Relaxed structures: Nb2Cr2CN

In Nb2Cr2CN, every Cr atom was replaced by Zr or W. Each began in the structure of Nb2Cr2CN, and the atoms and the lattice relaxed within its symmetry.

Nb2Cr2CN (P4mm), relaxed in r2SCAN+rVV10 (VASP):
{"group": "P4mm", "cell": {"a": 3.061, "c": 7.3}, "sites": [["C", "1b", 0.5, 0.5, 0.8567], ["Cr", "1a", 0, 0, 0.4197], ["Cr", "1b", 0.5, 0.5, 0.5781], ["N", "1a", 0, 0, 0.1453], ["Nb", "1a", 0, 0, 0.828], ["Nb", "1b", 0.5, 0.5, 0.1723]]}

Nb2W2CN (P4mm), relaxed in r2SCAN+rVV10 (VASP):
{"group": "P4mm", "cell": {"a": 3.142, "c": 7.763}, "sites": [["C", "1b", 0.5, 0.5, 0.8693], ["N", "1a", 0, 0, 0.1332], ["Nb", "1a", 0, 0, 0.8386], ["Nb", "1b", 0.5, 0.5, 0.1612], ["W", "1a", 0, 0, 0.4073], ["W", "1b", 0.5, 0.5, 0.5905]]}
